Relaxed structures: Ta5Ge3

In Ta5Ge3, every Ta atom was replaced by Ti, Mo, Hf or W. Each began in the structure of Ta5Ge3, and the atoms and the lattice relaxed within its symmetry.

Mo5Ge3 (P63/mcm), relaxed in PBEsol (GPAW):
{"group": "P6_3/mcm", "cell": {"a": 7.372, "c": 5.094}, "sites": [["Ge", "6g", 0, 0.3948, 0.75], ["Mo", "4d", "1/3", "2/3", 0], ["Mo", "6g", 0, 0.2319, 0.25]]}

Hf5Ge3 (P63/mcm), relaxed in PBEsol (GPAW):
{"group": "P6_3/mcm", "cell": {"a": 7.918, "c": 5.501}, "sites": [["Ge", "6g", 0, 0.3903, 0.75], ["Hf", "4d", "1/3", "2/3", 0], ["Hf", "6g", 0, 0.2517, 0.25]]}

W5Ge3 (P63/mcm), held on the lattice of Ta5Ge3, relaxed in PBEsol (GPAW):
{"group": "P6_3/mcm", "cell": {"a": 7.581, "c": 5.284}, "sites": [["Ge", "6g", 0, 0.3978, 0.75], ["W", "4d", "1/3", "2/3", 0], ["W", "6g", 0, 0.2163, 0.25]]}
